Computed properties of Ta3NbAs3P (C2)

This crystal was built from NbP (I41md) by replacing 75% of the P by As in an ordered pattern, then replacing 75% of the Nb by Ta in an ordered pattern.

VASP relaxed the cell in PBE, with PBE PAW potentials (P, As, Nb_sv, Ta_pv), a 450 eV cutoff, Gaussian smearing of 0.1 eV. A copy was also relaxed with the machine-learned potential PET-MAD-S 1.6.

Computing times, on virtual CPUs of a shared server
Method | k-points | One run
PBE (VASP) | 8×8×8 | 3 min on 2 CPUs
PET-MAD-S 1.6 | n/a | under 1 s on 1 CPU
One run is the wall time to compute the 8-atom cell from scratch, at fixed geometry with those k-points, plus any analysis of its bands, orbitals and charges, which differs between methods.

The formation energy's elemental references include orthorhombic P.

The crystal is monoclinic (C2). Its primitive cell in POSCAR format:
Ta3NbAs3P
1.0
3.4415 3.4338 0
3.4384 -3.4307 0
1.7207 1.7169 -5.8325
As P Ta Nb
3 1 3 1
Direct
0.0868 0.0026 0.8347
0.5785 0.4974 0.8347
0.0835 0.25 0.333
0.5816 0.75 0.3367
0.5052 0.9942 0.0052
0.9896 0.5058 0.0052
0.5036 0.25 0.4928
0.0017 0.75 0.4967

Nb has 4 As at 2.61 to 2.63 and 2 P at 2.60 Å.

At 0 K, PET-MAD-S 1.6 finds no imaginary vibration in a supercell of 64 atoms.

Formation energy (eV/atom): PBE gives −0.661, PET-MAD-S 1.6 gives −0.753
Volume per atom (Å³): PBE gives 17.22, PET-MAD-S 1.6 gives 16.98
Bulk modulus (GPa): PET-MAD-S 1.6 gives 163

It has no band gap in PBE.